Pr2Fe15Ga2C3 (R-3m)

The starting structure is that of Sm2Fe15Ga2C3 (R-3m), with Sm replaced by Pr.

VASP relaxed the atoms and the lattice in PBE, with PBE PAW potentials (C, Fe_pv, Ga_d, Pr_3), a 520 eV cutoff, Gaussian smearing of 0.1 eV and 4×4×4 k-points along the computed cell's own vectors. The spins are collinear and spin–orbit coupling is left out, so no moment has an orbital part. An atom's moment is the part within a sphere round it, so the atoms' moments needn't add up to the cell's. In a test, such moments on V to Ni lay typically 0.2 to 0.4 μB from measured ordered moments.

Computing times, on virtual CPUs of a shared server
Method | k-points | Work | Runs | Total CPU time
PBE (VASP) | 4×4×4 | 1 cell of 22 atoms, relaxed | 2 | 78 min
A total includes any relaxation, mostly from another method's geometry, and further runs for band edges, spin states, other properties or references, whose cells and meshes can differ.

The 4f electrons of Pr are frozen in the core, as in Pr³⁺, so no computed moment includes theirs. By Hund's rules the free ion has 3.2 μB, from spin and orbit together, and a crystal's field can lower that. The PBE formation energy is against the pure elements, each relaxed by the same method, and has no fitted corrections. In a test on known compounds, such values lay typically 0.05 eV per atom from measured enthalpies, and over 0.18 in one case of ten. It doesn't show whether the crystal is stable against other compounds.

The crystal is trigonal (R-3m). Its 22-atom cell in fractional coordinates:
a, b, c = 6.588, 6.588, 6.588 Å; α, β, γ = 83.78°, 83.78°, 83.78°
C 0.5 0 0.5
C 0.5 0.5 0
C 0 0.5 0.5
Fe 0 0.5 0
Fe 0 0 0.5
Fe 0.5 0 0
Fe 0.2856 0 0.7144
Fe 0.7144 0.2856 0
Fe 0 0.7144 0.2856
Fe 0.2856 0.7144 0
Fe 0 0.2856 0.7144
Fe 0.7144 0 0.2856
Fe 0.3426 0.856 0.3426
Fe 0.3426 0.3426 0.856
Fe 0.856 0.3426 0.3426
Fe 0.6574 0.144 0.6574
Fe 0.6574 0.6574 0.144
Fe 0.144 0.6574 0.6574
Ga 0.8978 0.8978 0.8978
Ga 0.1022 0.1022 0.1022
Pr 0.6497 0.6497 0.6497
Pr 0.3503 0.3503 0.3503

Spin moments in μB, without the 4f electrons of Pr, in the same order of atoms:
PBE: −0.12 −0.12 −0.12 2.42 2.42 2.42 1.90 1.90 1.90 1.90 1.90 1.90 2.22 2.22 2.22 2.22 2.22 2.22 −0.08 −0.08 −0.16 −0.16

Net spin moment of the 22-atom cell, without the 4f electrons of Pr: PBE gives 30.33 μB
Formation energy: PBE gives −0.073 eV/atom
Volume: PBE gives 12.78 Å³ per atom

In PBE the state given has parallel spins, and no gap or one of under 0.1 eV. Its spins started with sizes of 3 μB on Fe. The crystal was relaxed from a start with parallel spins. No other order was tried, so the true one is left open. The relaxation kept the symmetry of the atoms and their starting spins. Any distortions of under 0.02 Å were then averaged out.